Relaxed structures: LaIrPt

In LaIrPt, every La atom was replaced by Ce, Pr or Sm. Each began in the structure of LaIrPt, and the atoms and the lattice relaxed within its symmetry.

LaIrPt (Imma), relaxed in PBEsol (our DFT code):
{"group": "Imma", "cell": {"a": 5.402, "b": 5.451, "c": 7.701}, "sites": [["Ir", "4a", 0, 0, 0], ["La", "4e", 0, 0.25, 0.6268], ["Pt", "4c", 0.25, 0.25, 0.25]]}

LaIrPt (Imma), relaxed in MS-PBEl (VASP):
{"group": "Imma", "cell": {"a": 5.412, "b": 5.457, "c": 7.714}, "sites": [["Ir", "4a", 0, 0, 0], ["La", "4e", 0, 0.25, 0.627], ["Pt", "4c", 0.25, 0.25, 0.25]]}

LaIrPt (Imma), relaxed in optB88-vdW (CP2K):
{"group": "Imma", "cell": {"a": 5.513, "b": 5.537, "c": 7.845}, "sites": [["Ir", "4a", 0, 0, 0], ["La", "4e", 0, 0.25, 0.6268], ["Pt", "4c", 0.25, 0.25, 0.25]]}

CeIrPt (Imma), relaxed in PBEsol (our DFT code):
{"group": "Imma", "cell": {"a": 5.302, "b": 5.403, "c": 7.587}, "sites": [["Ce", "4e", 0, 0.25, 0.6286], ["Ir", "4a", 0, 0, 0], ["Pt", "4c", 0.25, 0.25, 0.25]]}

CeIrPt (Imma), relaxed in LDA (GPAW):
{"group": "Imma", "cell": {"a": 5.262, "b": 5.367, "c": 7.534}, "sites": [["Ce", "4e", 0, 0.25, 0.6288], ["Ir", "4a", 0, 0, 0], ["Pt", "4c", 0.25, 0.25, 0.25]]}

CeIrPt (Imma), relaxed in r2SCAN (our DFT code):
{"group": "Imma", "cell": {"a": 5.338, "b": 5.447, "c": 7.645}, "sites": [["Ce", "4e", 0, 0.25, 0.6288], ["Ir", "4a", 0, 0, 0], ["Pt", "4c", 0.25, 0.25, 0.25]]}

CeIrPt (Imma), relaxed in HSE06 (our DFT code):
{"group": "Imma", "cell": {"a": 5.291, "b": 5.419, "c": 7.595}, "sites": [["Ce", "4e", 0, 0.25, 0.6292], ["Ir", "4a", 0, 0, 0], ["Pt", "4c", 0.25, 0.25, 0.25]]}

PrIrPt (Imma), spin-polarized, relaxed in r2SCAN (our DFT code):
{"group": "Imma", "cell": {"a": 5.417, "b": 5.439, "c": 7.691}, "sites": [["Ir", "4a", 0, 0, 0], ["Pr", "4e", 0, 0.25, 0.6287], ["Pt", "4c", 0.25, 0.25, 0.25]]}

PrIrPt (Imma), spin-polarized, relaxed in MS-PBEl (VASP):
{"group": "Imma", "cell": {"a": 5.367, "b": 5.408, "c": 7.649}, "sites": [["Ir", "4a", 0, 0, 0], ["Pr", "4e", 0, 0.25, 0.6272], ["Pt", "4c", 0.25, 0.25, 0.25]]}

SmIrPt (Imma), spin-polarized, relaxed in r2SCAN (our DFT code):
{"group": "Imma", "cell": {"a": 5.41, "b": 5.415, "c": 7.703}, "sites": [["Ir", "4d", 0.25, 0.25, 0.75], ["Pt", "4b", 0, 0, 0.5], ["Sm", "4e", 0, 0.25, 0.1214]]}

SmIrPt (Imma), spin-polarized, relaxed in HSE06 (our DFT code):
{"group": "Imma", "cell": {"a": 5.373, "b": 5.4, "c": 7.659}, "sites": [["Ir", "4a", 0, 0, 0], ["Pt", "4c", 0.25, 0.25, 0.25], ["Sm", "4e", 0, 0.25, 0.6267]]}

SmIrPt (Imma), held on the lattice of LaIrPt, spin-polarized, relaxed in PBEsol (our DFT code):
{"group": "Imma", "cell": {"a": 5.402, "b": 5.451, "c": 7.701}, "sites": [["Ir", "4a", 0, 0, 0], ["Pt", "4c", 0.25, 0.25, 0.25], ["Sm", "4e", 0, 0.25, 0.6274]]}

SmIrPt (Imma), held on the lattice of LaIrPt, spin-polarized, relaxed in HSE06 (our DFT code):
{"group": "Imma", "cell": {"a": 5.426, "b": 5.483, "c": 7.744}, "sites": [["Ir", "4a", 0, 0, 0], ["Pt", "4c", 0.25, 0.25, 0.25], ["Sm", "4e", 0, 0.25, 0.6263]]}
